Computed properties of HoAgTe2 (I41/amd)

HoAgTe2 was built from HoAgSe2 (I41md) by replacing Se by Te.

Structure relaxed by PBEsol in a DFT program. Also run on that structure: r2SCAN. Relaxed separately: the machine-learned potential MACE-MPA-0.

Computing times, on virtual CPUs of a shared Intel Xeon (Granite Rapids) server
Method | k-points | One run
PBEsol | 7×7×7 | 93 s on 6 CPUs
r2SCAN | 7×7×7 | 3.1 min on 4 CPUs
MACE-MPA-0 | n/a | under 1 s on 1 CPU
One run is the wall time to compute the 8-atom cell from scratch, at fixed geometry with those k-points, plus any analysis of its bands, orbitals and charges, which differs between methods.

A machine-learned potential finds that this structure, once disturbed, distorts and gains at least 55 meV per atom. The density of states is a broadened average over interpolated bands, and can be 20% or more from the value at the Fermi level itself. The orbitals' densities at the program's own Fermi level add up to more than the PBEsol density of states. Two such values in three are over 10% too low, and some by half. PBEsol: Without U the 4f levels lie too near the Fermi level. r2SCAN: Without U the 4f levels lie too near the Fermi level. The spins were started parallel, and another order may lie lower.

The crystal is tetragonal, I41/amd (No. 141, origin choice 1), with a = 6.016 Å, c = 12.262 Å. Its sites are Te 8e (0, 0, 0.2515); Ag 4b (0, 0, 1/2); Ho 4a (0, 0, 0).

At 0 K, MACE-MPA-0 finds it unstable, with imaginary vibration at the zone centre (down to 37i cm⁻¹).

Property | Method and value
Formation energy (eV/atom) | PBEsol gives −0.823, MACE-MPA-0 gives −0.856
Spin moment per atom (μB) | PBEsol gives 0.94, r2SCAN gives 0.96
Volume per atom (Å³) | PBEsol gives 27.73, MACE-MPA-0 gives 30.15
Density of states at E_F (states/eV per atom) | PBEsol gives 0.91, r2SCAN gives 0.46

It has no band gap in PBEsol, and the states at the Fermi level are mainly Ho f.